Relaxed structures: ZrPtSSe3

Sheets with different numbers of (100) layers were taken from layered ZrPtSSe3, stacked as in the bulk. Indices refer to the conventional cell of the ordered crystal (Pm). Each sheet stands free in vacuum, and its atoms and in-plane lattice relaxed.

ZrPtSSe3 (Pm), relaxed in r2SCAN+D3(BJ)-ATM (our DFT code):
{"group": "Pm", "cell": {"a": 6.018, "b": 3.708, "c": 6.114, "beta": 90.72}, "sites": [["Pt", "1b", 0.0081, 0.5, 0.5241], ["S", "1a", 0.2516, 0, 0.6457], ["Se", "1a", 0.7826, 0, 0.358], ["Se", "1b", 0.2442, 0.5, 0.1834], ["Se", "1b", 0.7134, 0.5, 0.8334], ["Zr", "1a", 0, 0, 0.9554]]}

A sheet of ZrPtSSe3 (Pm), 1 layer, relaxed in HSE06+D3 (VASP):
6
Lattice="6.0983 0 0 0 3.6794 0 0 0 16.308" pbc="T T F"
S 3.92 0 6.533
Se 1.11 1.84 6.592
Zr 5.832 0 8.048
Pt 3.192 1.84 7.994
Se 2.21 0 9.348
Se 5.08 1.84 9.769

A sheet of ZrPtSSe3 (Pm), 1 layer, relaxed in rVV10 (our DFT code):
6
Lattice="6.1887 0 0 0 3.746 0 0 0 16.308" pbc="T T F"
S 3.995 0 6.478
Se 1.105 1.873 6.566
Zr 5.896 0 8.049
Pt 3.252 1.873 7.993
Se 2.224 0 9.38
Se 5.188 1.873 9.817

A sheet of ZrPtSSe3 (Pm), 1 layer, relaxed in r2SCAN+D3(BJ) (our DFT code):
6
Lattice="6.118 0 0 0 3.6936 0 0 0 16.308" pbc="T T F"
S 3.936 0 6.518
Se 1.108 1.847 6.589
Zr 5.846 0 8.046
Pt 3.206 1.847 7.996
Se 2.211 0 9.357
Se 5.106 1.847 9.776

A sheet of ZrPtSSe3 (Pm), 1 layer, relaxed in r2SCAN+D3(BJ)-ATM (our DFT code):
6
Lattice="6.121 0 0 0 3.695 0 0 0 16.308" pbc="T T F"
S 3.938 0 6.519
Se 1.108 1.848 6.59
Zr 5.849 0 8.046
Pt 3.208 1.848 7.996
Se 2.212 0 9.356
Se 5.109 1.848 9.775

A sheet of ZrPtSSe3 (Pm), 2 layers, relaxed in HSE06+D3 (VASP):
12
Lattice="6.0898 0 0 0 3.6828 0 0 0 22.2522" pbc="T T F"
S 3.929 0 6.45
Se 1.121 1.841 6.513
Pt 3.201 1.841 7.914
Zr 5.835 0 7.967
Se 2.218 0 9.262
Se 5.099 1.841 9.688
S 3.998 0 12.568
Se 1.197 1.841 12.609
Pt 3.278 1.841 14.021
Zr 5.912 0 14.072
Se 2.294 0 15.376
Se 5.165 1.841 15.791

A sheet of ZrPtSSe3 (Pm), 2 layers, relaxed in rVV10 (our DFT code):
12
Lattice="6.1898 0 0 0 3.7563 0 0 0 22.2522" pbc="T T F"
S 3.983 0 6.471
Se 1.092 1.878 6.561
Zr 5.885 0 8.032
Pt 3.24 1.878 7.99
Se 2.211 0 9.371
Se 5.208 1.878 9.808
S 4.103 0 12.449
Se 1.217 1.878 12.498
Pt 3.369 1.878 13.948
Zr 6.013 0 14.003
Se 2.332 0 15.336
Se 5.305 1.878 15.764

A sheet of ZrPtSSe3 (Pm), 2 layers, relaxed in r2SCAN+D3(BJ) (our DFT code):
12
Lattice="6.1082 0 0 0 3.6999 0 0 0 22.2522" pbc="T T F"
S 3.919 0 6.501
Se 1.091 1.85 6.578
Zr 5.823 0 8.031
Pt 3.189 1.85 7.982
Se 2.195 0 9.337
Se 5.104 1.85 9.763
S 4.034 0 12.493
Se 1.219 1.85 12.532
Zr 5.953 0 14.003
Pt 3.317 1.85 13.959
Se 2.318 0 15.321
Se 5.216 1.85 15.73

A sheet of ZrPtSSe3 (Pm), 2 layers, relaxed in r2SCAN+D3(BJ)-ATM (our DFT code):
12
Lattice="6.1172 0 0 0 3.7011 0 0 0 22.2522" pbc="T T F"
S 3.952 0 6.475
Se 1.119 1.851 6.551
Zr 5.858 0 8.005
Pt 3.22 1.851 7.954
Se 2.224 0 9.308
Se 5.133 1.851 9.736
S 4.016 0 12.52
Se 1.197 1.851 12.562
Zr 5.935 0 14.03
Pt 3.295 1.851 13.987
Se 2.295 0 15.347
Se 5.197 1.851 15.756

A sheet of ZrPtSSe3 (Pm), 3 layers, relaxed in HSE06+D3 (VASP):
18
Lattice="6.0879 0 0 0 3.6839 0 0 0 28.1965" pbc="T T F"
S 3.96 0 6.386
Se 1.153 1.842 6.448
Pt 3.233 1.842 7.849
Zr 5.866 0 7.903
Se 2.25 0 9.197
Se 5.131 1.842 9.624
S 4.013 0 12.487
Se 1.21 1.842 12.532
Pt 3.291 1.842 13.941
Zr 5.923 0 13.992
Se 2.304 0 15.288
Se 5.187 1.842 15.711
S 4.066 0 18.577
Se 1.266 1.842 18.617
Pt 3.347 1.842 20.029
Zr 5.981 0 20.08
Se 2.364 0 21.384
Se 5.234 1.842 21.799

A sheet of ZrPtSSe3 (Pm), 3 layers, relaxed in rVV10 (our DFT code):
18
Lattice="6.192 0 0 0 3.7595 0 0 0 28.1965" pbc="T T F"
S 3.988 0 6.469
Se 1.096 1.88 6.558
Zr 5.891 0 8.029
Pt 3.245 1.88 7.987
Se 2.217 0 9.366
Se 5.214 1.88 9.804
S 4.098 0 12.441
Se 1.21 1.88 12.492
Pt 3.362 1.88 13.944
Zr 6.007 0 13.988
Se 2.323 0 15.325
Se 5.33 1.88 15.759
S 4.2 0 18.397
Se 1.312 1.88 18.447
Pt 3.466 1.88 19.895
Zr 6.111 0 19.952
Se 2.43 0 21.281
Se 5.403 1.88 21.711

A sheet of ZrPtSSe3 (Pm), 3 layers, relaxed in r2SCAN+D3(BJ) (our DFT code):
18
Lattice="6.1072 0 0 0 3.7004 0 0 0 28.1965" pbc="T T F"
S 3.94 0 6.489
Se 1.112 1.85 6.564
Zr 5.844 0 8.019
Pt 3.21 1.85 7.969
Se 2.216 0 9.324
Se 5.124 1.85 9.751
S 4.029 0 12.477
Se 1.209 1.85 12.522
Pt 3.307 1.85 13.945
Zr 5.941 0 13.989
Se 2.305 0 15.3
Se 5.221 1.85 15.719
S 4.114 0 18.449
Se 1.298 1.85 18.489
Pt 3.396 1.85 19.916
Zr 6.031 0 19.96
Se 2.397 0 21.277
Se 5.295 1.85 21.687

A sheet of ZrPtSSe3 (Pm), 3 layers, relaxed in r2SCAN+D3(BJ)-ATM (our DFT code):
18
Lattice="6.116 0 0 0 3.7031 0 0 0 28.1965" pbc="T T F"
S 3.97 0 6.436
Se 1.137 1.852 6.511
Pt 3.238 1.852 7.914
Zr 5.876 0 7.965
Se 2.243 0 9.268
Se 5.152 1.852 9.696
S 4.034 0 12.476
Se 1.209 1.852 12.523
Pt 3.31 1.852 13.944
Zr 5.947 0 13.989
Se 2.308 0 15.299
Se 5.223 1.852 15.719
S 4.099 0 18.504
Se 1.279 1.852 18.546
Zr 6.018 0 20.014
Pt 3.379 1.852 19.97
Se 2.379 0 21.33
Se 5.28 1.852 21.74
